Crystal record: Ba2CaReS6 (I4/m)

The starting structure is that of Ba2CaWO6 (I4/m), with O replaced by S and W replaced by Re.

Method
PBEsol: plane-wave DFT (GPAW), gave the structure
PET-OMAD-S: machine-learned potential, relaxed for itself

Computing times, on virtual CPUs of a shared server
Method | k-points | One run
PBEsol (GPAW) | 6×6×6 | 4.2 min on 2 CPUs
PET-OMAD-S | n/a | under 1 s on 1 CPU
One run is the wall time to compute the 10-atom cell from scratch, at fixed geometry with those k-points, plus any analysis of its bands, orbitals and charges, which differs between methods.

A machine-learned potential finds that this structure, once disturbed, distorts and gains at least 9 meV per atom. The density of states is a broadened average over interpolated bands, and can be 20% or more from the value at the Fermi level itself. The formation energy's elemental references include the S8 molecule. The k-mesh alone can make changes of about 3% in the density of states, so its trend here is hardly resolved.

Structure
The crystal is tetragonal (I4/m). Its primitive cell in fractional coordinates:
a, b, c = 7.027, 7.027, 7.027 Å; α, β, γ = 121.64°, 121.64°, 87.19°
S 0.267 0.267 0
S 0.733 0.733 0
S 0.2065 0.3263 0.5329
S 0.7935 0.6737 0.4672
S 0.3263 0.7935 0.1198
S 0.6737 0.2065 0.8802
Ca 0 0 0
Ba 0.25 0.75 0.5
Ba 0.75 0.25 0.5
Re 0.5 0.5 0

Properties
Method | Formation energy (eV/atom) | Volume per atom (Å³) | Density of states at E_F (states/eV per atom)
PBEsol | −1.296 | 23.90 | 0.49
PET-OMAD-S | −1.288 | 23.89 | n/a

It has no band gap in PBEsol, and the states at the Fermi level are mainly Re d and S p.

Stability
At 0 K, PET-OMAD-S finds almost no stiffness against one strain.